Relaxed structures: Hf3Zr2S9Se

One point defect at a time was put into Hf3Zr2S9Se: S vacancy (site 2 of 9); S vacancy (site 5 of 9); Se interstitial. The perfect cell has 45 atoms. Its lattice was held, and the atoms relaxed.

A neutral S vacancy (site 2 of 9) in Hf3Zr2S9Se (P3m1), 45-atom cell, spin-polarized, relaxed in r2SCAN+D3(BJ):
{"group": "P31m", "cell": {"a": 6.336, "c": 29.467}, "sites": [["Hf", "3c", 0, 0.6665, 0.4006], ["Hf", "3c", 0, "2/3", 0.004], ["Hf", "3c", 0, "2/3", 0.2019], ["S", "1a", 0, 0, 0.0515], ["S", "1a", 0, 0, 0.2503], ["S", "1a", 0, 0, 0.4488], ["S", "1a", 0, 0, 0.8465], ["S", "2b", "1/3", "2/3", 0.0515], ["S", "2b", "1/3", "2/3", 0.2503], ["S", "2b", "1/3", "2/3", 0.4492], ["S", "2b", "1/3", "2/3", 0.6499], ["S", "2b", "1/3", "2/3", 0.8464], ["S", "3c", 0, 0.2981, 0.5509], ["S", "3c", 0, 0.3327, 0.748], ["S", "3c", 0, 0.3333, 0.1536], ["S", "3c", 0, 0.3334, 0.3524], ["Se", "3c", 0, 0.3333, 0.9491], ["Zr", "3c", 0, 0.6129, 0.5954], ["Zr", "3c", 0, 0.6667, 0.7974]]}

A neutral S vacancy (site 2 of 9) in Hf3Zr2S9Se (P3m1), 45-atom cell, spin-polarized, relaxed in rVV10:
{"group": "P31m", "cell": {"a": 6.399, "c": 29.389}, "sites": [["Hf", "3c", 0, 0.6664, 0.4006], ["Hf", "3c", 0, 0.6667, 0.0043], ["Hf", "3c", 0, 0.6667, 0.202], ["S", "1a", 0, 0, 0.0526], ["S", "1a", 0, 0, 0.2512], ["S", "1a", 0, 0, 0.4497], ["S", "1a", 0, 0, 0.8468], ["S", "2b", "1/3", "2/3", 0.0526], ["S", "2b", "1/3", "2/3", 0.2512], ["S", "2b", "1/3", "2/3", 0.4501], ["S", "2b", "1/3", "2/3", 0.6505], ["S", "2b", "1/3", "2/3", 0.8468], ["S", "3c", 0, 0.299, 0.5502], ["S", "3c", 0, 0.3325, 0.7469], ["S", "3c", 0, "1/3", 0.153], ["S", "3c", 0, 0.3334, 0.3516], ["Se", "3c", 0, 0.3333, 0.9481], ["Zr", "3c", 0, 0.6139, 0.5958], ["Zr", "3c", 0, 0.6666, 0.7971]]}

A neutral S vacancy (site 5 of 9) in Hf3Zr2S9Se (P3m1), 45-atom cell, spin-polarized, relaxed in r2SCAN+D3(BJ):
{"group": "P31m", "cell": {"a": 6.336, "c": 29.467}, "sites": [["Hf", "3c", 0, 0.3333, 0.4002], ["Hf", "3c", 0, "1/3", 0.2017], ["Hf", "3c", 0, 0.3333, 0.0039], ["S", "1a", 0, 0, 0.1534], ["S", "1a", 0, 0, 0.352], ["S", "1a", 0, 0, 0.7482], ["S", "2b", "1/3", "2/3", 0.1534], ["S", "2b", "1/3", "2/3", 0.3521], ["S", "2b", "1/3", "2/3", 0.548], ["S", "2b", "1/3", "2/3", 0.7478], ["S", "3c", 0, 0.6666, 0.8464], ["S", "3c", 0, 0.6667, 0.25], ["S", "3c", 0, 0.6667, 0.0514], ["S", "3c", 0, 0.6673, 0.4487], ["S", "3c", 0, 0.7022, 0.6471], ["Se", "1a", 0, 0, 0.949], ["Se", "2b", "1/3", "2/3", 0.949], ["Zr", "3c", 0, 0.3335, 0.7973], ["Zr", "3c", 0, 0.3872, 0.6027]]}

A neutral S vacancy (site 5 of 9) in Hf3Zr2S9Se (P3m1), 45-atom cell, spin-polarized, relaxed in rVV10:
{"group": "P31m", "cell": {"a": 6.399, "c": 29.389}, "sites": [["Hf", "3c", 0, "1/3", 0.2019], ["Hf", "3c", 0, 0.3333, 0.0043], ["Hf", "3c", 0, 0.3333, 0.4003], ["S", "1a", 0, 0, 0.1528], ["S", "1a", 0, 0, 0.3514], ["S", "1a", 0, 0, 0.7473], ["S", "2b", "1/3", "2/3", 0.1528], ["S", "2b", "1/3", "2/3", 0.3514], ["S", "2b", "1/3", "2/3", 0.547], ["S", "2b", "1/3", "2/3", 0.7469], ["S", "3c", 0, 0.6667, 0.8469], ["S", "3c", 0, 0.6667, 0.251], ["S", "3c", 0, 0.6667, 0.0525], ["S", "3c", 0, 0.6674, 0.4497], ["S", "3c", 0, 0.7012, 0.6473], ["Se", "1a", 0, 0, 0.9481], ["Se", "2b", "1/3", "2/3", 0.9481], ["Zr", "3c", 0, 0.3336, 0.7971], ["Zr", "3c", 0, 0.3861, 0.6019]]}

A neutral Se interstitial in Hf3Zr2S9Se (P3m1), 45-atom cell, relaxed in r2SCAN+D3(BJ):
46
Lattice="0 -6.3356 0 -5.4868 3.1678 0 0 0 -29.4672" pbc="T T T"
Se -3.398 -4.367 -28.171
Se -5.244 -1.191 -28.172
Se -1.56 -1.197 -28.181
Se -3.27 -0.997 -25.242
S -4.309 -2.937 -25.138
S -1.953 -5.071 -24.638
S -0.174 -1.997 -24.603
Zr -2.246 -2.857 -23.542
Zr -0.342 0.197 -23.066
Zr -3.944 0.336 -22.99
S -0.287 -3.995 -21.821
S -2.117 -0.958 -21.774
S -3.826 -3.878 -21.748
S -1.95 -5.143 -18.914
S -3.78 -1.973 -18.91
S -0.121 -1.975 -18.914
Zr -0.121 -6.2 -17.471
Zr -1.949 -3.032 -17.472
Zr -3.778 0.137 -17.47
S -3.775 -4.088 -16.029
S -0.118 -4.089 -16.029
S -1.947 -0.922 -16.029
S -1.83 -5.232 -13.162
S -3.659 -2.064 -13.162
S -0.001 -2.064 -13.162
Hf -5.486 -3.121 -11.744
Hf -1.828 -3.121 -11.744
Hf -3.657 0.046 -11.744
S -3.655 -4.179 -10.326
S -5.484 -1.011 -10.326
S -1.826 -1.011 -10.326
S -1.706 -5.324 -7.439
S -3.535 -2.156 -7.439
S -5.364 1.011 -7.439
Hf -5.362 -3.214 -6.021
Hf -1.704 -3.214 -6.021
Hf -3.533 -0.046 -6.021
S -3.532 -4.271 -4.602
S -5.361 -1.103 -4.602
S -1.703 -1.103 -4.602
S -1.576 -5.419 -1.714
S -3.407 -2.246 -1.714
S -5.23 0.918 -1.715
Hf -5.229 -3.306 -0.32
Hf -1.575 -3.306 -0.328
Hf -3.403 -0.137 -0.316

A neutral Se interstitial in Hf3Zr2S9Se (P3m1), 45-atom cell, relaxed in rVV10:
46
Lattice="0 -6.3994 0 -5.5421 3.1997 0 0 0 -29.3888" pbc="T T T"
Se -3.433 -4.411 -28.074
Se -5.303 -1.2 -28.077
Se -1.575 -1.21 -28.086
Se -3.297 -0.998 -25.2
S -4.35 -2.977 -25.092
S -1.957 -5.115 -24.59
S -0.175 -2.033 -24.55
Zr -2.272 -2.884 -23.477
Zr -0.348 0.199 -22.995
Zr -3.988 0.34 -22.906
S -0.278 -4.046 -21.725
S -3.864 -3.919 -21.661
S -2.134 -0.968 -21.689
S -1.97 -5.193 -18.873
S -3.818 -1.992 -18.869
S -0.124 -1.994 -18.873
Zr -0.124 -6.261 -17.415
Zr -1.969 -3.061 -17.414
Zr -3.817 0.14 -17.414
S -3.815 -4.129 -15.957
S -0.119 -4.13 -15.957
S -1.967 -0.93 -15.957
S -1.849 -5.284 -13.146
S -3.696 -2.085 -13.146
S -0.002 -2.085 -13.146
Hf 0 -6.352 -11.709
Hf -1.847 -3.152 -11.709
Hf -3.695 0.047 -11.709
S -3.693 -4.221 -10.272
S -5.54 -1.021 -10.272
S -1.846 -1.021 -10.272
S -1.723 -5.379 -7.448
S -3.571 -2.179 -7.448
S -5.418 1.021 -7.448
Hf -5.416 -3.247 -6.012
Hf -1.721 -3.247 -6.012
Hf -3.569 -0.047 -6.012
S -3.567 -4.315 -4.575
S -5.414 -1.115 -4.575
S -1.72 -1.115 -4.575
S -1.594 -5.474 -1.747
S -3.444 -2.266 -1.747
S -5.284 0.929 -1.747
Hf -5.282 -3.337 -0.337
Hf -1.593 -3.339 -0.35
Hf -3.439 -0.137 -0.333
